Relaxed structures: Cd2STe

Biaxial strain was applied to Cd2STe in the (0001) plane. Positive strain is tensile. Indices refer to the conventional cell of the ordered crystal (P3m1). The atoms and the rest of the lattice relaxed, so that the only stress is the imposed one.

Cd2STe (P3m1), -0.75% biaxial strain in the (0001) plane, relaxed in PBEsol (GPAW):
{"group": "P3m1", "cell": {"a": 4.305, "c": 7.172}, "sites": [["Cd", "1a", 0, 0, 0.0293], ["Cd", "1b", "1/3", "2/3", 0.4774], ["S", "1a", 0, 0, 0.3792], ["Te", "1b", "1/3", "2/3", 0.868]]}

Cd2STe (P3m1), +0.75% biaxial strain in the (0001) plane, relaxed in PBEsol (GPAW):
{"group": "P3m1", "cell": {"a": 4.37, "c": 7.079}, "sites": [["Cd", "1a", 0, 0, 0.0263], ["Cd", "1b", "1/3", "2/3", 0.4748], ["S", "1a", 0, 0, 0.3818], ["Te", "1b", "1/3", "2/3", 0.8712]]}

Cd2STe (P3m1), +1.5% biaxial strain in the (0001) plane, other dimensions held, relaxed in PBEsol (GPAW):
{"group": "P3m1", "cell": {"a": 4.402, "c": 7.125}, "sites": [["Cd", "1a", 0, 0, 0.0258], ["Cd", "1b", "1/3", "2/3", 0.4754], ["S", "1a", 0, 0, 0.381], ["Te", "1b", "1/3", "2/3", 0.8719]]}
